Crystal record: RbAu3S2 (P-3m1)

RbAu3S2 was modelled from RbAu3Se2 (P-3m1) by replacing Se by S.

We optimised the atoms and lattice with plane-wave HSE06 in VASP, keeping the symmetry. For comparison we relaxed it with r2SCAN (VASP), the machine-learned potential PET-MAD-S 1.6+D3(BJ) and mBEEF (VASP).

Computing times, on virtual CPUs of a shared AMD EPYC server
Method | k-points | One run
HSE06 (VASP) | 3×3×3 | not given
r2SCAN (VASP) | 5×5×5 | not given
mBEEF (VASP) | 5×5×5 | not given
MS2 (GPAW) | 5×5×5 | 2.2 min on 2 CPUs
M06-2X (VASP) | 3×3×3 | not given
PET-MAD-S 1.6+D3(BJ) | n/a | under 1 s on 1 CPU
One run is the wall time to compute the 6-atom cell from scratch, at fixed geometry with those k-points, plus any analysis of its bands, orbitals and charges, which differs between methods. Semilocal runs correct the energies, forces and stresses of HSE06 (VASP) for a coarse k-mesh, and a single run's time leaves them out.

The formation energy's elemental references include the S8 molecule. mBEEF is a meta-GGA that was fitted to molecules, solids and adsorption together. mBEEF typically makes a semiconductor's gap 0.5 eV too narrow. The HSE06 k-mesh is coarse, which can put its gap about 0.05 eV off.

The crystal is trigonal (P-3m1). Its primitive cell in fractional coordinates:
a, b, c = 6.255, 6.255, 5.432 Å; α, β, γ = 90°, 90°, 120°
S 0.3333 0.6667 0.2305
S 0.6667 0.3333 0.7695
Rb 0 0 0
Au 0.5 0 0.5
Au 0 0.5 0.5
Au 0.5 0.5 0.5

Property | HSE06 | r2SCAN | PET-MAD-S 1.6+D3(BJ) | mBEEF
Band gap (eV) | 2.90 | 2.13 | n/a | 2.42
Formation energy (eV/atom) | −0.528 | −0.543 | −0.523 | −0.606
Volume per atom (Å³) | 30.68 | 28.19 | 26.39 | 30.38
Bulk modulus (GPa) | n/a | n/a | 18 | n/a
Harmonic-mean electron mass (m_e) | n/a | 0.374 | n/a | 0.407
Harmonic-mean hole mass (m_e) | n/a | 0.50 | n/a | 0.56

In HSE06 the gap is indirect. In GPAW, PBEsol gives a harmonic-mean electron mass of 0.362 m_e (while in VASP it gives 0.424 m_e). M06-2X typically makes a semiconductor's gap 2.3 eV too wide. The hybrid M06-2X in the program VASP disagrees on the band gap, giving 4.88 eV. PBEsol+D3(BJ) in the program GPAW disagrees on the band gap, giving 1.15 eV.

At 0 K, PBEsol in the program VASP finds no imaginary vibration at the zone centre.